Relaxed structures: Ti3Nb2CN4

A uniaxial stress strained Ti3Nb2CN4 along [0001]. Positive strain is tensile. The atoms and the rest of the lattice relaxed, so that the only stress is the imposed one.

Ti3Nb2CN4 (R3m), -2% uniaxial strain along [0001], relaxed in PBEsol (VASP):
{"group": "R3m", "cell": {"a": 3.037, "c": 36.946}, "sites": [["C", "3a", 0, 0, 0.7011], ["N", "3a", 0, 0, 0.1001], ["N", "3a", 0, 0, 0.3025], ["N", "3a", 0, 0, 0.4966], ["N", "3a", 0, 0, 0.8996], ["Nb", "3a", 0, 0, 0.1978], ["Nb", "3a", 0, 0, 0.6014], ["Ti", "3a", 0, 0, 0.0019], ["Ti", "3a", 0, 0, 0.4001], ["Ti", "3a", 0, 0, 0.7988]]}

Ti3Nb2CN4 (R3m), -1% uniaxial strain along [0001], relaxed in PBEsol (VASP):
{"group": "R3m", "cell": {"a": 3.027, "c": 37.323}, "sites": [["C", "3a", 0, 0, 0.2989], ["N", "3a", 0, 0, 0.1005], ["N", "3a", 0, 0, 0.5036], ["N", "3a", 0, 0, 0.6973], ["N", "3a", 0, 0, 0.8999], ["Nb", "3a", 0, 0, 0.3985], ["Nb", "3a", 0, 0, 0.8023], ["Ti", "3a", 0, 0, 0.2013], ["Ti", "3a", 0, 0, 0.5999], ["Ti", "3a", 0, 0, 0.9979]]}

Ti3Nb2CN4 (R3m), +1% uniaxial strain along [0001], relaxed in PBEsol (VASP):
{"group": "R3m", "cell": {"a": 3.008, "c": 38.077}, "sites": [["C", "3a", 0, 0, 0.7012], ["N", "3a", 0, 0, 0.1001], ["N", "3a", 0, 0, 0.303], ["N", "3a", 0, 0, 0.4961], ["N", "3a", 0, 0, 0.8995], ["Nb", "3a", 0, 0, 0.1975], ["Nb", "3a", 0, 0, 0.6015], ["Ti", "3a", 0, 0, 0.0024], ["Ti", "3a", 0, 0, 0.4001], ["Ti", "3a", 0, 0, 0.7986]]}

Ti3Nb2CN4 (R3m), +2% uniaxial strain along [0001], relaxed in PBEsol (VASP):
{"group": "R3m", "cell": {"a": 3.0, "c": 38.454}, "sites": [["C", "3a", 0, 0, 0.7012], ["N", "3a", 0, 0, 0.1], ["N", "3a", 0, 0, 0.3031], ["N", "3a", 0, 0, 0.496], ["N", "3a", 0, 0, 0.8994], ["Nb", "3a", 0, 0, 0.1975], ["Nb", "3a", 0, 0, 0.6016], ["Ti", "3a", 0, 0, 0.0025], ["Ti", "3a", 0, 0, 0.4001], ["Ti", "3a", 0, 0, 0.7986]]}

Ti3Nb2CN4 (R3m), +2% uniaxial strain along [0001], other dimensions held, relaxed in PBEsol (VASP):
{"group": "R3m", "cell": {"a": 3.017, "c": 38.454}, "sites": [["C", "3a", 0, 0, 0.2988], ["N", "3a", 0, 0, 0.1006], ["N", "3a", 0, 0, 0.5039], ["N", "3a", 0, 0, 0.6971], ["N", "3a", 0, 0, 0.8999], ["Nb", "3a", 0, 0, 0.3985], ["Nb", "3a", 0, 0, 0.8025], ["Ti", "3a", 0, 0, 0.2013], ["Ti", "3a", 0, 0, 0.5999], ["Ti", "3a", 0, 0, 0.9976]]}
